Relaxed structures: Mg2SSe

In Mg2SSe, one S atom in 8 was replaced by N, P or Cl. All runs used one cell of 32 atoms, in which the atoms and the lattice relaxed.

Mg2SSe (I-4m2), relaxed in PBE (VASP):
{"group": "I-4m2", "cell": {"a": 8.262, "c": 11.679}, "sites": [["Mg", "2a", 0, 0, 0], ["Mg", "2b", 0, 0, 0.5], ["Mg", "4f", 0, 0.5, 0.5076], ["Mg", "8h", 0.2424, 0.2576, 0.75], ["S", "8i", 0, 0.2492, 0.6246], ["Se", "8i", 0, 0.2518, 0.1259]]}

N substituting for S in Mg2SSe (I-4m2), 1 in 8, spin-polarized, relaxed in PBE (VASP):
32
Lattice="4.0747 4.0747 -5.7625 -4.0687 -4.079 -5.7613 -8.2153 8.2253 0.0071" pbc="T T T"
S 0.013 0.007 -8.706
Se -4.128 4.107 -8.735
Mg -2.099 0.035 -7.371
Mg -2.06 4.131 -7.256
Mg -6.102 8.176 -7.253
Mg 2.016 4.098 -7.179
Mg -6.145 4.088 -7.142
Se -2.031 -2.019 -5.822
S -6.099 2.029 -5.836
Se -2.114 2.066 -5.772
S -6.092 6.139 -5.786
Se -2.117 6.226 -5.815
S -6.172 10.247 -5.839
Mg -4.187 -2.053 -4.417
Mg 0.049 2.131 -4.397
Mg -8.075 2.158 -4.413
Mg -8.105 6.081 -4.389
Mg 0.029 6.054 -4.419
Mg -4.176 10.295 -4.394
Mg -4.196 2.455 -4.189
Mg -4.173 5.774 -4.167
Se -0.018 -0.006 -2.975
Se -4.08 0.1 -2.992
N -4.106 4.105 -2.958
Se -4.084 8.127 -2.988
S -8.115 4.115 -2.924
S -0.105 4.1 -2.943
Mg -5.828 4.118 -1.825
Mg -2.408 4.123 -1.746
Mg -6.152 8.199 -1.511
S -2.092 2.113 -0.133
Se -6.127 6.084 -0.099

P substituting for S in Mg2SSe (I-4m2), 1 in 8, spin-polarized, relaxed in PBE (VASP):
32
Lattice="4.0851 4.0851 -5.7772 -4.1428 -4.1159 -5.8398 -8.4217 8.3948 -0.0191" pbc="T T T"
Mg -0.132 1.975 -10.224
Se -4.261 4.169 -8.808
S -8.453 8.368 -8.803
Mg -2.101 0.006 -7.44
Mg -6.405 8.363 -7.358
Mg -6.33 4.19 -7.272
Mg -2.175 4.159 -7.34
Mg 2.003 4.104 -7.224
Se -2.089 -2.047 -5.889
S -6.283 2.114 -5.913
Se -2.102 2.063 -5.89
S -6.381 6.295 -5.939
Se -2.184 6.256 -5.864
S -6.388 10.416 -5.895
Mg -4.255 2.131 -4.468
Mg -8.305 2.215 -4.478
Mg -8.376 6.25 -4.469
Mg 0.023 2.125 -4.425
Mg -0.021 6.147 -4.411
Mg -4.413 6.251 -4.446
Mg -4.388 10.492 -4.427
Se -4.15 0.015 -2.993
S -0.018 4.133 -2.969
S -8.441 4.235 -3.026
P -4.17 4.18 -2.958
Se -8.441 8.378 -3.01
Se -4.257 8.363 -2.984
Mg -6.379 4.286 -1.666
Mg -2.072 4.129 -1.511
Mg -6.357 8.38 -1.535
S -2.077 2.073 -0.056
Se -6.323 6.297 -0.063

Cl substituting for S in Mg2SSe (I-4m2), 1 in 8, relaxed in PBE (VASP):
32
Lattice="4.1494 4.1494 -5.8681 -4.1744 -4.1466 -5.8838 -8.3234 8.2956 -0.0196" pbc="T T T"
Mg -0.076 2 -10.346
Se -4.195 4.15 -8.912
S -8.335 8.294 -8.909
Mg -2.075 0.001 -7.52
Mg -6.288 8.309 -7.451
Mg -2.108 4.139 -7.444
Mg -6.256 4.157 -7.361
Mg -2.26 8.301 -7.44
Mg -6.056 -0.016 -7.306
Mg 2.081 4.136 -7.321
S -6.266 2.078 -5.973
S -6.28 6.232 -5.992
S -6.247 10.356 -5.974
Se -2.1 -2.051 -5.947
Se -2.076 2.071 -5.943
Se -2.073 6.221 -5.947
Mg -4.237 2.014 -4.584
Mg -4.262 6.299 -4.609
Mg -8.282 2.131 -4.496
Mg 0.075 2.13 -4.484
Mg -8.287 6.168 -4.51
Mg 0.072 6.163 -4.471
Mg -4.244 10.443 -4.497
Se -4.146 0.001 -3.015
Se -0.021 0 -3.027
S -8.363 4.149 -3.046
S 0.013 4.148 -3.016
Cl -4.187 4.153 -3.037
Se -4.156 8.298 -3.027
Mg -6.263 8.309 -1.565
S -2.07 2.064 -0.07
Se -6.238 6.217 -0.084
